Relaxed structures: AlGa3N4

The Ga and Al atoms of AlGa3N4 were arranged in different patterns on the sites that they share. All patterns used one cell of 16 atoms with 8 of these sites, and the atoms and the lattice relaxed.

AlGa3N4 (Cm), Cm order with 42% unlike pairs, relaxed in PBEsol (VASP):
{"group": "Cm", "cell": {"a": 11.65, "b": 3.164, "c": 5.477, "beta": 118.03}, "sites": [["Al", "2a", 0.5, 0.5, 0.3332], ["Ga", "2a", 0.2481, 0.5, 0.414], ["Ga", "2a", 0.2501, 0, 0.9178], ["Ga", "2a", 0.4993, 0, 0.8322], ["N", "2a", 0.0575, 0.5, 0.2301], ["N", "2a", 0.0602, 0, 0.721], ["N", "2a", 0.3101, 0, 0.6429], ["N", "2a", 0.3147, 0.5, 0.1487]]}

AlGa3N4 (Cm), Cm order with 46% unlike pairs, relaxed in PBEsol (VASP):
{"group": "Cm", "cell": {"a": 10.284, "b": 6.326, "c": 7.512, "beta": 133.18}, "sites": [["Al", "2a", 0.0793, 0.5, 0.1696], ["Al", "2a", 0.1652, 0, 0.8372], ["Ga", "2a", 0.0804, 0, 0.1687], ["Ga", "2a", 0.1622, 0.5, 0.8364], ["Ga", "4b", 0.3302, 0.2508, 0.6702], ["Ga", "4b", 0.413, 0.2496, 0.3358], ["N", "2a", 0.391, 0, 0.1638], ["N", "2a", 0.3918, 0.5, 0.1691], ["N", "2a", 0.4758, 0, 0.8427], ["N", "2a", 0.4798, 0.5, 0.8362], ["N", "4b", 0.1413, 0.246, 0.6727], ["N", "4b", 0.2216, 0.2549, 0.3332]]}

AlGa3N4 (Pm), relaxed in PBEsol (VASP):
{"group": "Pm", "cell": {"a": 5.141, "b": 3.164, "c": 5.477, "beta": 90.04}, "sites": [["Al", "1b", 0.9996, 0.5, 0.8356], ["Ga", "1a", 0.0005, 0, 0.3368], ["Ga", "1a", 0.5012, 0, 0.6714], ["Ga", "1b", 0.5012, 0.5, 0.1681], ["N", "1a", 0.3798, 0, 0.3367], ["N", "1a", 0.8826, 0, 0.6765], ["N", "1b", 0.3691, 0.5, 0.8357], ["N", "1b", 0.8806, 0.5, 0.1629]]}

AlGa3N4 (Cc), relaxed in PBEsol (VASP):
{"group": "Cc", "cell": {"a": 6.325, "b": 10.958, "c": 6.035, "beta": 121.59}, "sites": [["Al", "4a", 0.1184, 0.2089, 0.9999], ["Ga", "4a", 0.1202, 0.2912, 0.5012], ["Ga", "4a", 0.3686, 0.0424, 0.4986], ["Ga", "4a", 0.3704, 0.4579, 0.0029], ["N", "4a", 0.0583, 0.458, 0.3774], ["N", "4a", 0.0601, 0.0448, 0.8829], ["N", "4a", 0.3048, 0.29, 0.8804], ["N", "4a", 0.3092, 0.2104, 0.3713]]}
